Relaxed structures: ZrNiSi2

Biaxial strain was applied to ZrNiSi2 in the (001) plane. Positive strain is tensile. Indices refer to the conventional cell of the ordered crystal (Pmn21). The atoms and the rest of the lattice relaxed, so that the only stress is the imposed one.

ZrNiSi2 (Pmn21), -1% biaxial strain in the (001) plane, relaxed in PBEsol (VASP):
{"group": "Pmn2_1", "cell": {"a": 3.81, "b": 5.588, "c": 5.224}, "sites": [["Ni", "2a", 0, 0.8979, 0.8582], ["Si", "2a", 0, 0.2535, 0.1416], ["Si", "2a", 0, 0.8641, 0.3668], ["Zr", "2a", 0, 0.4039, 0.6335]]}

ZrNiSi2 (Pmn21), -0.5% biaxial strain in the (001) plane, relaxed in PBEsol (VASP):
{"group": "Pmn2_1", "cell": {"a": 3.829, "b": 5.616, "c": 5.2}, "sites": [["Ni", "2a", 0, 0.8987, 0.8593], ["Si", "2a", 0, 0.2532, 0.1416], ["Si", "2a", 0, 0.8638, 0.3654], ["Zr", "2a", 0, 0.405, 0.6337]]}

ZrNiSi2 (Pmn21), +0.5% biaxial strain in the (001) plane, relaxed in PBEsol (VASP):
{"group": "Pmn2_1", "cell": {"a": 3.868, "b": 5.673, "c": 5.157}, "sites": [["Ni", "2a", 0, 0.9001, 0.8608], ["Si", "2a", 0, 0.2525, 0.1418], ["Si", "2a", 0, 0.8631, 0.3633], ["Zr", "2a", 0, 0.4071, 0.6341]]}

ZrNiSi2 (Pmn21), +1% biaxial strain in the (001) plane, relaxed in PBEsol (VASP):
{"group": "Pmn2_1", "cell": {"a": 3.887, "b": 5.701, "c": 5.138}, "sites": [["Ni", "2a", 0, 0.9007, 0.8614], ["Si", "2a", 0, 0.252, 0.1419], ["Si", "2a", 0, 0.8628, 0.3624], ["Zr", "2a", 0, 0.4081, 0.6343]]}

ZrNiSi2 (Pmn21), +1% biaxial strain in the (001) plane, other dimensions held, relaxed in PBEsol (VASP):
{"group": "Pmn2_1", "cell": {"a": 3.887, "b": 5.701, "c": 5.177}, "sites": [["Ni", "2a", 0, 0.9008, 0.8599], ["Si", "2a", 0, 0.2524, 0.1423], ["Si", "2a", 0, 0.8632, 0.3632], ["Zr", "2a", 0, 0.4071, 0.6347]]}
